Relaxed structures: SrAuAs

Hydrostatic pressure was applied to SrAuAs. The atoms and the lattice relaxed at each pressure.

SrAuAs (P-6m2), at 0.5 GPa, relaxed in r2SCAN (VASP):
{"group": "P-6m2", "cell": {"a": 4.472, "c": 12.81}, "sites": [["As", "1f", "2/3", "1/3", 0.5], ["As", "2h", "1/3", "2/3", 0.1711], ["Au", "1d", "1/3", "2/3", 0.5], ["Au", "2i", "2/3", "1/3", 0.1643], ["Sr", "1a", 0, 0, 0], ["Sr", "2g", 0, 0, 0.3342]]}

SrAuAs (P-6m2), at 0.5 GPa, relaxed in PBEsol (VASP):
{"group": "P-6m2", "cell": {"a": 4.437, "c": 12.653}, "sites": [["As", "1f", "2/3", "1/3", 0.5], ["As", "2h", "1/3", "2/3", 0.1716], ["Au", "1d", "1/3", "2/3", 0.5], ["Au", "2i", "2/3", "1/3", 0.1645], ["Sr", "1a", 0, 0, 0], ["Sr", "2g", 0, 0, 0.3343]]}

SrAuAs (P-6m2), at 1 GPa, relaxed in r2SCAN (VASP):
{"group": "P-6m2", "cell": {"a": 4.465, "c": 12.751}, "sites": [["As", "1f", "2/3", "1/3", 0.5], ["As", "2h", "1/3", "2/3", 0.1711], ["Au", "1d", "1/3", "2/3", 0.5], ["Au", "2i", "2/3", "1/3", 0.1643], ["Sr", "1a", 0, 0, 0], ["Sr", "2g", 0, 0, 0.3342]]}

SrAuAs (P-6m2), at 1 GPa, relaxed in PBEsol (VASP):
{"group": "P-6m2", "cell": {"a": 4.431, "c": 12.59}, "sites": [["As", "1f", "2/3", "1/3", 0.5], ["As", "2h", "1/3", "2/3", 0.1717], ["Au", "1d", "1/3", "2/3", 0.5], ["Au", "2i", "2/3", "1/3", 0.1644], ["Sr", "1a", 0, 0, 0], ["Sr", "2g", 0, 0, 0.3344]]}

SrAuAs (P-6m2), at 1.5 GPa, relaxed in r2SCAN (VASP):
{"group": "P-6m2", "cell": {"a": 4.457, "c": 12.692}, "sites": [["As", "1f", "2/3", "1/3", 0.5], ["As", "2h", "1/3", "2/3", 0.1711], ["Au", "1d", "1/3", "2/3", 0.5], ["Au", "2i", "2/3", "1/3", 0.1643], ["Sr", "1a", 0, 0, 0], ["Sr", "2g", 0, 0, 0.3342]]}

SrAuAs (P-6m2), at 1.5 GPa, relaxed in PBEsol (VASP):
{"group": "P-6m2", "cell": {"a": 4.424, "c": 12.529}, "sites": [["As", "1f", "2/3", "1/3", 0.5], ["As", "2h", "1/3", "2/3", 0.1719], ["Au", "1d", "1/3", "2/3", 0.5], ["Au", "2i", "2/3", "1/3", 0.1643], ["Sr", "1a", 0, 0, 0], ["Sr", "2g", 0, 0, 0.3344]]}

SrAuAs (P-6m2), at 2 GPa, relaxed in r2SCAN (VASP):
{"group": "P-6m2", "cell": {"a": 4.451, "c": 12.636}, "sites": [["As", "1f", "2/3", "1/3", 0.5], ["As", "2h", "1/3", "2/3", 0.1713], ["Au", "1d", "1/3", "2/3", 0.5], ["Au", "2i", "2/3", "1/3", 0.1643], ["Sr", "1a", 0, 0, 0], ["Sr", "2g", 0, 0, 0.3343]]}

SrAuAs (P-6m2), at 2 GPa, relaxed in PBEsol (VASP):
{"group": "P-6m2", "cell": {"a": 4.418, "c": 12.469}, "sites": [["As", "1f", "2/3", "1/3", 0.5], ["As", "2h", "1/3", "2/3", 0.172], ["Au", "1d", "1/3", "2/3", 0.5], ["Au", "2i", "2/3", "1/3", 0.1643], ["Sr", "1a", 0, 0, 0], ["Sr", "2g", 0, 0, 0.3344]]}
